Computed properties of Ti4InBiN2 (P-6m2)

The starting structure is a calculated one from the Open Quantum Materials Database.

Method
Structure relaxed by r2SCAN in our DFT code. Also run on that structure: the hybrid HSE06 (our DFT code). Relaxed separately: PBEsol (our DFT code) and the machine-learned potential PET-OMAD-S.

Computing times, on virtual CPUs of a shared AMD EPYC server
Method | k-points | One run
r2SCAN (our DFT code) | 13×13×3 | 52 s on 1 CPU
r2SCAN (VASP) | 13×13×3 | not given
PBEsol (our DFT code) | 13×13×3 | 35 s on 1 CPU
r2SCAN+SOC (our DFT code) | 13×13×3 | 2.4 min on 1 CPU
HSE06 (our DFT code) | 12×12×3 | 59 s on 6 CPUs
PET-OMAD-S | n/a | under 1 s on 1 CPU
One run is the wall time to compute the 8-atom cell from scratch, at fixed geometry with those k-points, plus any analysis of its bands, orbitals and charges, which differs between methods.

HSE06 tends to make a metal's bands too wide and its moments too large, so a GGA is often nearer to measurement. The density of states is a broadened average over interpolated bands, and can be 20% or more from the value at the Fermi level itself.

Properties
Formation energy (eV/atom): r2SCAN gives −1.061, PBEsol gives −1.093, PET-OMAD-S gives −1.123
Volume per atom (Å³): r2SCAN gives 15.01, PBEsol gives 14.67, PET-OMAD-S gives 14.57
Bulk modulus (GPa): PBEsol gives 140, PET-OMAD-S gives 130
Density of states at E_F (states/eV per atom): r2SCAN gives 0.63, HSE06 gives 0.46, PBEsol gives 0.65
Highest phonon at Γ (cm⁻¹): PBEsol gives 592, PET-OMAD-S gives 556

It has no band gap in r2SCAN, and the states at the Fermi level are mainly Ti d. It has none in HSE06 either.

Stability
At 0 K, PBEsol finds no imaginary vibration at the zone centre.

Structure
The crystal is hexagonal (P-6m2). Its primitive cell in extended XYZ format, in Å:
8
Lattice="3.2125 0 0 -1.6063 2.7821 0 0 0 13.436" pbc="T T T"
N 1.606 0.927 3.391
N 1.606 0.927 10.045
Ti 0 0 4.392
Ti 0 0 9.044
Ti 0 1.855 2.384
Ti 0 1.855 11.052
In 0 0 0
Bi 0 1.855 6.718